Relaxed structures: GaAl2N3

In GaAl2N3, one N atom in 18 (next to 2 Al and 2 Ga) was replaced by C or P. All runs used one cell of 36 atoms, in which the atoms and the lattice relaxed.

C substituting for N (next to 2 Al and 2 Ga) in GaAl2N3 (P31m), 1 in 18, spin-polarized, relaxed in r2SCAN (VASP):
36
Lattice="-2.7057 -4.6863 5.0389 5.4596 0.0158 5.0793 -2.7161 4.736 5.0793" pbc="T T T"
N -0.003 -0.005 0.645
Al 0.039 0.068 2.552
C -0.913 -1.582 3.115
N 1.788 0.02 3.179
N -0.876 1.559 3.179
Al -0.863 -1.495 5.116
Al 1.823 0.029 5.075
Al -0.886 1.594 5.075
N 0.013 -3.112 5.614
N 2.714 -1.553 5.59
N -2.701 -1.545 5.614
N -2.702 1.574 5.59
N 2.741 1.597 5.645
N 0.012 3.172 5.645
N 0.03 0.052 5.71
Ga 0.028 -3.1 7.586
Ga -2.699 -1.526 7.586
Ga 2.716 -1.543 7.563
Al 0.024 0.042 7.604
Ga -2.694 1.581 7.563
Ga 2.738 1.599 7.618
Ga 0.016 3.171 7.618
N 1.847 -3.165 8.23
N -0.862 -1.493 8.227
N -3.664 0.017 8.23
N 1.772 0.032 8.233
N -0.859 1.551 8.233
N 1.855 3.212 8.261
Al 1.85 -3.107 10.126
Al -0.873 -1.513 10.131
Al -3.616 0.049 10.126
Al 1.83 0.034 10.121
Al -0.885 1.602 10.121
Al 1.835 3.178 10.165
N 0.027 0.047 10.756
Al 0.031 0.053 12.658

C substituting for N (next to 2 Al and 2 Ga) in GaAl2N3 (P31m), 1 in 18, spin-polarized, relaxed in PBEsol (VASP):
36
Lattice="-2.7078 -4.6901 5.0732 5.4493 0.0028 5.094 -2.7222 4.7207 5.094" pbc="T T T"
N 0.004 0.007 0.616
Al 0.024 0.041 2.521
C -0.909 -1.574 3.171
N 1.781 0.006 3.184
N -0.885 1.546 3.184
Al -0.883 -1.529 5.133
Al 1.806 0.012 5.09
Al -0.892 1.57 5.09
N 2.71 -1.561 5.622
N -2.707 1.567 5.622
N 0.015 -3.129 5.672
N -2.717 -1.552 5.672
N 0.018 0.031 5.74
N 2.729 1.578 5.666
N 0.002 3.152 5.666
Ga 0.018 -3.114 7.624
Ga -2.705 -1.542 7.624
Ga 2.72 -1.547 7.59
Al 0.011 0.02 7.632
Ga -2.7 1.583 7.59
Ga 2.726 1.58 7.636
Ga 0.005 3.15 7.636
N 1.84 -3.162 8.266
N -0.876 -1.517 8.271
N -3.659 0.012 8.266
N 1.77 0.015 8.268
N -0.872 1.54 8.268
N 1.84 3.187 8.281
Al 1.838 -3.118 10.169
Al -0.886 -1.535 10.18
Al -3.619 0.033 10.169
Al 1.819 0.011 10.168
Al -0.899 1.581 10.168
Al 1.823 3.157 10.195
N 0.015 0.026 10.802
Al 0.018 0.031 12.71

P substituting for N (next to 2 Al and 2 Ga) in GaAl2N3 (P31m), 1 in 18, relaxed in r2SCAN (VASP):
36
Lattice="-2.7494 -4.7621 5.1377 5.4838 0.0019 5.1315 -2.7403 4.75 5.1315" pbc="T T T"
N 0.027 0.047 0.557
Al 0.117 0.203 2.435
P -0.907 -1.57 3.209
N 1.804 0.026 3.212
N -0.879 1.576 3.212
Al 1.795 0.009 5.115
Al -0.889 1.559 5.115
Al -0.915 -1.585 5.437
N 2.693 -1.586 5.623
N -2.72 1.539 5.623
N 2.742 1.581 5.7
N -0.001 3.165 5.7
N 0.012 -3.205 5.78
N -2.782 -1.592 5.78
N 0.015 0.026 5.842
Ga 2.534 -1.594 7.582
Ga -2.648 1.397 7.582
Ga 0.011 -3.195 7.741
Ga -2.772 -1.588 7.741
Al 0.009 0.016 7.734
Ga 2.742 1.577 7.698
Ga -0.006 3.163 7.698
N -0.892 -1.544 8.346
N 1.851 3.207 8.347
N 1.815 -3.233 8.35
N -3.707 -0.044 8.35
N 1.749 0.01 8.351
N -0.866 1.519 8.351
Al 1.824 -3.161 10.247
Al -3.649 -0.001 10.247
Al 1.813 -0.025 10.249
Al -0.928 1.557 10.249
Al -0.913 -1.582 10.282
Al 1.834 3.177 10.274
N -0.003 -0.006 10.904
Al -0.006 -0.011 12.833

P substituting for N (next to 2 Al and 2 Ga) in GaAl2N3 (P31m), 1 in 18, relaxed in PBEsol (VASP):
36
Lattice="-2.7513 -4.7655 5.139 5.4893 0.0018 5.1335 -2.7431 4.7548 5.1335" pbc="T T T"
N 0.027 0.046 0.55
Al 0.119 0.205 2.433
P -0.908 -1.573 3.213
N 1.813 0.023 3.209
N -0.886 1.582 3.209
Al 1.797 0.009 5.117
Al -0.89 1.56 5.117
Al -0.916 -1.586 5.449
N 2.695 -1.587 5.63
N -2.722 1.541 5.63
N 2.744 1.582 5.707
N -0.002 3.168 5.707
N 0.013 -3.209 5.788
N -2.786 -1.593 5.788
N 0.016 0.028 5.844
Ga 2.534 -1.593 7.583
Ga -2.647 1.398 7.583
Ga 0.012 -3.2 7.744
Ga -2.777 -1.59 7.744
Al 0.01 0.017 7.739
Ga 2.744 1.579 7.699
Ga -0.005 3.166 7.699
N 1.815 -3.228 8.348
N -0.896 -1.552 8.343
N -3.703 -0.042 8.348
N 1.85 3.204 8.348
N 1.758 0.012 8.351
N -0.869 1.529 8.351
Al 1.826 -3.16 10.25
Al -3.65 0.002 10.25
Al -0.915 -1.584 10.286
Al 1.817 -0.025 10.253
Al -0.93 1.561 10.253
Al 1.835 3.178 10.284
N -0.003 -0.005 10.904
Al -0.005 -0.009 12.837
